Relaxed structures: Ba3W2O9

In Ba3W2O9, a fraction x of the Ba atoms was replaced by Sr. Every composition used one cell of 14 atoms with 3 of these sites, and the atoms and the lattice relaxed.

Ba3W2O9 (R-3m), relaxed in LDA (SIESTA):
{"group": "R-3m", "cell": {"a": 5.666, "c": 20.469}, "sites": [["Ba", "3a", 0, 0, 0], ["Ba", "6c", 0, 0, 0.2121], ["O", "9e", 0, 0.5, 0], ["O", "18h", 0.0109, 0.5055, 0.2276], ["W", "6c", 0, 0, 0.3949]]}

Ba2SrW2O9 (R-3m), relaxed in PBEsol (our DFT code):
{"group": "R-3m", "cell": {"a": 5.627, "c": 20.743}, "sites": [["Ba", "6c", 0, 0, 0.2115], ["O", "9e", 0, 0.5, 0], ["O", "18h", 0.0073, 0.5037, 0.2296], ["Sr", "3a", 0, 0, 0], ["W", "6c", 0, 0, 0.394]]}

Ba2SrW2O9 (R-3m), relaxed in LDA (SIESTA):
{"group": "R-3m", "cell": {"a": 5.593, "c": 20.485}, "sites": [["Ba", "6c", 0, 0, 0.2117], ["O", "9e", 0, 0.5, 0], ["O", "18h", 0.0047, 0.5024, 0.229], ["Sr", "3a", 0, 0, 0], ["W", "6c", 0, 0, 0.3943]]}

BaSr2W2O9 (R3m), relaxed in PBEsol (our DFT code):
{"group": "R3m", "cell": {"a": 5.583, "c": 20.391}, "sites": [["Ba", "3a", 0, 0, 0.7881], ["O", "9b", 0.0011, 0.5005, 0.0001], ["O", "9b", 0.0041, 0.502, 0.2282], ["O", "9b", 0.1692, 0.3384, 0.1064], ["Sr", "3a", 0, 0, 0.2086], ["Sr", "3a", 0, 0, 0.9993], ["W", "3a", 0, 0, 0.3954], ["W", "3a", 0, 0, 0.6046]]}

BaSr2W2O9 (R3m), relaxed in LDA (SIESTA):
{"group": "R3m", "cell": {"a": 5.548, "c": 20.124}, "sites": [["Ba", "3a", 0, 0, 0.7878], ["O", "9b", 0.0013, 0.5006, 0.2275], ["O", "9b", 0.0015, 0.5008, 0.9998], ["O", "9b", 0.1679, 0.3358, 0.1071], ["Sr", "3a", 0, 0, 0.2098], ["Sr", "3a", 0, 0, 0.9995], ["W", "3a", 0, 0, 0.3957], ["W", "3a", 0, 0, 0.6041]]}

Sr3W2O9 (R-3m), relaxed in r2SCAN (our DFT code):
{"group": "R-3m", "cell": {"a": 5.557, "c": 20.169}, "sites": [["O", "9e", 0, 0.5, 0], ["O", "18h", 0.0037, 0.5018, 0.2262], ["Sr", "3a", 0, 0, 0], ["Sr", "6c", 0, 0, 0.2097], ["W", "6c", 0, 0, 0.3966]]}

Sr3W2O9 (R-3m), relaxed in PBEsol (our DFT code):
{"group": "R-3m", "cell": {"a": 5.529, "c": 20.062}, "sites": [["O", "9e", 0, 0.5, 0], ["O", "18h", 0.0013, 0.5007, 0.2256], ["Sr", "3a", 0, 0, 0], ["Sr", "6c", 0, 0, 0.2094], ["W", "6c", 0, 0, 0.3967]]}

Sr3W2O9 (R-3m), relaxed in LDA (SIESTA):
{"group": "R-3m", "cell": {"a": 5.491, "c": 19.79}, "sites": [["O", "9e", 0, 0.5, 0], ["O", "18h", 0.0016, 0.5008, 0.7752], ["Sr", "3a", 0, 0, 0], ["Sr", "6c", 0, 0, 0.2104], ["W", "6c", 0, 0, 0.3973]]}
